Relaxed structures: V2O5

In V2O5, every O atom was replaced by S or Se. Each began in the structure of V2O5, and the atoms and the lattice relaxed within its symmetry.

V2O5 (Pmmn), relaxed in rev-vdW-DF2 (VASP):
{"group": "Pmmn", "origin": 2, "cell": {"a": 3.552, "b": 11.672, "c": 4.273}, "sites": [["O", "2a", 0.25, 0.25, 0.0063], ["O", "4e", 0.25, 0.1038, 0.4841], ["O", "4e", 0.25, 0.5684, 0.9968], ["V", "4e", 0.25, 0.1021, 0.1099]]}

V2O5 (Pmmn), relaxed in r2SCAN+D3(BJ) (VASP) (doubtful: it relaxed to a cell whose proportions differ from the given one's by over 8%):
{"group": "Pmmn", "origin": 2, "cell": {"a": 3.544, "b": 11.591, "c": 4.203}, "sites": [["O", "2a", 0.25, 0.25, 0.0067], ["O", "4e", 0.25, 0.1032, 0.4883], ["O", "4e", 0.25, 0.5685, 0.9962], ["V", "4e", 0.25, 0.1018, 0.1099]]}

V2S5 (Pmmn), unstable to distortion according to a learned potential, relaxed in HSE06+D3 (VASP):
{"group": "Pmmn", "origin": 2, "cell": {"a": 4.271, "b": 13.729, "c": 6.094}, "sites": [["S", "2a", 0.25, 0.25, 0.9556], ["S", "4e", 0.25, 0.1138, 0.425], ["S", "4e", 0.25, 0.5691, 0.0307], ["V", "4e", 0.25, 0.1018, 0.1022]]}

V2S5 (Pmmn), unstable to distortion according to a learned potential, relaxed in rev-vdW-DF2 (VASP):
{"group": "Pmmn", "origin": 2, "cell": {"a": 4.257, "b": 13.894, "c": 5.799}, "sites": [["S", "2a", 0.25, 0.25, 0.9654], ["S", "4e", 0.25, 0.1076, 0.46], ["S", "4e", 0.25, 0.5696, 0.0325], ["V", "4e", 0.25, 0.1015, 0.113]]}

V2Se5 (Pmmn), relaxed in HSE06+D3 (VASP):
{"group": "Pmmn", "origin": 2, "cell": {"a": 4.457, "b": 14.498, "c": 6.325}, "sites": [["Se", "2a", 0.25, 0.25, 0.9528], ["Se", "4e", 0.25, 0.1136, 0.4337], ["Se", "4e", 0.25, 0.5706, 0.0453], ["V", "4e", 0.25, 0.1016, 0.102]]}

V2Se5 (Pmmn), relaxed in rev-vdW-DF2 (VASP):
{"group": "Pmmn", "origin": 2, "cell": {"a": 4.45, "b": 14.703, "c": 6.061}, "sites": [["Se", "2a", 0.25, 0.25, 0.9637], ["Se", "4e", 0.25, 0.1053, 0.4679], ["Se", "4e", 0.25, 0.571, 0.0462], ["V", "4e", 0.25, 0.1014, 0.1133]]}
